Relaxed structures: Zr6PdSe2

The outermost plane of Zr on both faces of a (10-10) film of Zr6PdSe2 was replaced by Ti, Sn or Hf. The film has 18 atoms in its cell. They relaxed, at the in-plane lattice that an earlier step gave it.

A (10-10) film of Zr6PdSe2, about 13 Å thick (on the ordered crystal's own axes), relaxed in PBEsol:
18
Lattice="3.6529 0 0 0 7.4446 0 0 0 24.8185" pbc="T T F"
Zr 0 1.965 6.809
Se 1.826 7.328 7.193
Zr 1.826 4.595 7.359
Pd 0 3.875 9.074
Zr 1.826 1.86 9.207
Zr 0 6.865 9.37
Zr 1.826 4.733 10.829
Se 1.826 0.054 11.379
Zr 0 2.226 11.846
Zr 0 5.948 12.973
Se 1.826 3.776 13.439
Zr 1.826 1.011 13.99
Zr 0 3.142 15.449
Zr 1.826 5.583 15.612
Pd 0 0.153 15.744
Zr 1.826 0.873 17.46
Se 1.826 3.605 17.625
Zr 0 5.687 18.01

A (10-10) film of Zr6PdSe2, about 13 Å thick (on the ordered crystal's own axes), with Ti for the outermost Zr, spin-polarized, relaxed in PBEsol:
18
Lattice="3.6529 0 0 0 7.4446 0 0 0 24.2029" pbc="T T F"
Ti 0 1.888 6.723
Se 1.826 7.353 6.893
Zr 1.826 4.611 7.084
Pd 0 3.872 8.754
Zr 1.826 1.867 8.902
Zr 0 6.876 9.045
Zr 1.826 4.74 10.511
Se 1.826 0.061 11.074
Zr 0 2.233 11.54
Zr 0 5.955 12.662
Se 1.826 3.783 13.129
Zr 1.826 1.018 13.692
Zr 0 3.153 15.158
Zr 1.826 5.589 15.301
Pd 0 0.15 15.449
Zr 1.826 0.888 17.119
Se 1.826 3.631 17.31
Ti 0 5.61 17.48

A (10-10) film of Zr6PdSe2, about 13 Å thick (on the ordered crystal's own axes), with Sn for the outermost Zr, relaxed in PBEsol:
18
Lattice="3.6529 0 0 0 7.4446 0 0 0 24.2029" pbc="T T F"
Sn 0 2.56 6.207
Se 1.826 7.235 7.016
Zr 1.826 4.705 7.104
Zr 1.826 1.784 8.782
Pd 0 3.729 8.814
Zr 0 6.737 9.062
Zr 1.826 4.627 10.538
Se 1.826 7.435 11.034
Zr 0 2.134 11.525
Zr 0 5.856 12.678
Se 1.826 3.713 13.169
Zr 1.826 0.905 13.665
Zr 0 3.015 15.141
Pd 0 0.007 15.389
Zr 1.826 5.506 15.421
Zr 1.826 0.982 17.099
Se 1.826 3.513 17.187
Sn 0 6.283 17.996

A (10-10) film of Zr6PdSe2, about 13 Å thick (on the ordered crystal's own axes), with Hf for the outermost Zr, relaxed in PBEsol:
18
Lattice="3.6529 0 0 0 7.4446 0 0 0 24.2029" pbc="T T F"
Hf 0 1.994 6.537
Se 1.826 7.335 6.869
Zr 1.826 4.574 7.036
Pd 0 3.875 8.77
Zr 1.826 1.858 8.908
Zr 0 6.863 9.055
Zr 1.826 4.73 10.521
Se 1.826 0.049 11.071
Zr 0 2.221 11.541
Zr 0 5.943 12.662
Se 1.826 3.772 13.132
Zr 1.826 1.008 13.682
Zr 0 3.141 15.148
Zr 1.826 5.581 15.295
Pd 0 0.153 15.432
Zr 1.826 0.852 17.167
Se 1.826 3.613 17.334
Hf 0 5.716 17.666
